Relaxed structures: MgZnO2

In MgZnO2, every Zn atom was replaced by Cu, Ge or Hg. Each began in the structure of MgZnO2, and the atoms and the lattice relaxed within its symmetry.

MgCuO2 (Pmn21), spin-polarized, relaxed in PBEsol (VASP):
{"group": "Pmn2_1", "cell": {"a": 3.302, "b": 5.369, "c": 5.196}, "sites": [["Cu", "2a", 0, 0.0879, 0.9908], ["Mg", "2a", 0, 0.4105, 0.5018], ["O", "2a", 0, 0.0541, 0.6219], ["O", "2a", 0, 0.4339, 0.1249]]}
